Relaxed structures: SrLaAlO4

In SrLaAlO4, every Al atom was replaced by Sc, Ga or In. Each began in the structure of SrLaAlO4, and the atoms and the lattice relaxed within its symmetry.

SrLaGaO4 (I4mm), held on the lattice of SrLaAlO4, relaxed in PBEsol (VASP):
{"group": "I4mm", "cell": {"a": 3.755, "c": 12.421}, "sites": [["Ga", "2a", 0, 0, 0.9921], ["La", "2a", 0, 0, 0.6424], ["O", "2a", 0, 0, 0.1666], ["O", "2a", 0, 0, 0.8304], ["O", "4b", 0, 0.5, 0.0054], ["Sr", "2a", 0, 0, 0.3577]]}
